Relaxed structures: FeAsS

Biaxial strain was applied to FeAsS in the (100) plane. Positive strain is tensile. The atoms and the rest of the lattice relaxed, so that the only stress is the imposed one.

FeAsS (P21/c), relaxed in PBE (VASP) (doubtful):
{"group": "P2_1/c", "cell": {"a": 5.736, "b": 5.667, "c": 5.757, "beta": 111.98}, "sites": [["As", "4e", 0.3537, 0.1322, 0.1281], ["Fe", "4e", 0.2121, 0.5089, 0.2031], ["S", "4e", 0.1521, 0.6324, 0.8227]]}

FeAsS (P21/c), relaxed in LDA (SIESTA) (doubtful):
{"group": "P2_1/c", "cell": {"a": 5.659, "b": 5.574, "c": 5.678, "beta": 112.5}, "sites": [["As", "4e", 0.3536, 0.1336, 0.1285], ["Fe", "4e", 0.2111, 0.5099, 0.2029], ["S", "4e", 0.1514, 0.6348, 0.8237]]}

FeAsS (P21/c), -1.5% biaxial strain in the (100) plane, relaxed in PBE (VASP) (doubtful):
{"group": "P2_1/c", "cell": {"a": 5.75, "b": 5.582, "c": 5.671, "beta": 111.61}, "sites": [["As", "4e", 0.3555, 0.1321, 0.1297], ["Fe", "4e", 0.2118, 0.5088, 0.2033], ["S", "4e", 0.1506, 0.6324, 0.821]]}

FeAsS (P21/c), -1.5% biaxial strain in the (100) plane, relaxed in LDA (SIESTA) (doubtful):
{"group": "P2_1/c", "cell": {"a": 5.673, "b": 5.491, "c": 5.591, "beta": 112.11}, "sites": [["As", "4e", 0.3557, 0.1333, 0.1302], ["Fe", "4e", 0.2108, 0.5096, 0.2032], ["S", "4e", 0.1498, 0.6345, 0.8218]]}

FeAsS (P21/c), -3% biaxial strain in the (100) plane, relaxed in PBE (VASP) (doubtful):
{"group": "P2_1/c", "cell": {"a": 5.767, "b": 5.497, "c": 5.584, "beta": 111.23}, "sites": [["As", "4e", 0.3578, 0.1318, 0.1316], ["Fe", "4e", 0.2116, 0.5085, 0.2035], ["S", "4e", 0.1488, 0.6321, 0.8191]]}

FeAsS (P21/c), -3% biaxial strain in the (100) plane, relaxed in LDA (SIESTA) (doubtful):
{"group": "P2_1/c", "cell": {"a": 5.691, "b": 5.407, "c": 5.506, "beta": 111.72}, "sites": [["As", "4e", 0.3582, 0.1329, 0.1321], ["Fe", "4e", 0.2105, 0.5092, 0.2034], ["S", "4e", 0.1479, 0.6338, 0.8196]]}

FeAsS (P21/c), -4.5% biaxial strain in the (100) plane, relaxed in PBE (VASP) (doubtful):
{"group": "P2_1/c", "cell": {"a": 5.791, "b": 5.412, "c": 5.498, "beta": 110.86}, "sites": [["As", "4e", 0.3607, 0.1313, 0.1339], ["Fe", "4e", 0.2112, 0.5081, 0.2039], ["S", "4e", 0.1467, 0.6315, 0.8169]]}

FeAsS (P21/c), -4.5% biaxial strain in the (100) plane, relaxed in LDA (SIESTA) (doubtful):
{"group": "P2_1/c", "cell": {"a": 5.715, "b": 5.323, "c": 5.421, "beta": 111.32}, "sites": [["As", "4e", 0.3613, 0.1323, 0.1344], ["Fe", "4e", 0.2102, 0.5086, 0.2037], ["S", "4e", 0.1457, 0.633, 0.8172]]}

FeAsS (P21/c), -4.5% biaxial strain in the (100) plane, other dimensions held, relaxed in PBE (VASP) (doubtful):
{"group": "P2_1/c", "cell": {"a": 5.701, "b": 5.412, "c": 5.498, "beta": 111.08}, "sites": [["As", "4e", 0.3591, 0.132, 0.1319], ["Fe", "4e", 0.2117, 0.5083, 0.203], ["S", "4e", 0.1485, 0.632, 0.8172]]}

FeAsS (P21/c), -4.5% biaxial strain in the (100) plane, other dimensions held, relaxed in LDA (SIESTA) (doubtful):
{"group": "P2_1/c", "cell": {"a": 5.622, "b": 5.323, "c": 5.421, "beta": 111.58}, "sites": [["As", "4e", 0.3595, 0.133, 0.1324], ["Fe", "4e", 0.2108, 0.5089, 0.2029], ["S", "4e", 0.1478, 0.6334, 0.8176]]}
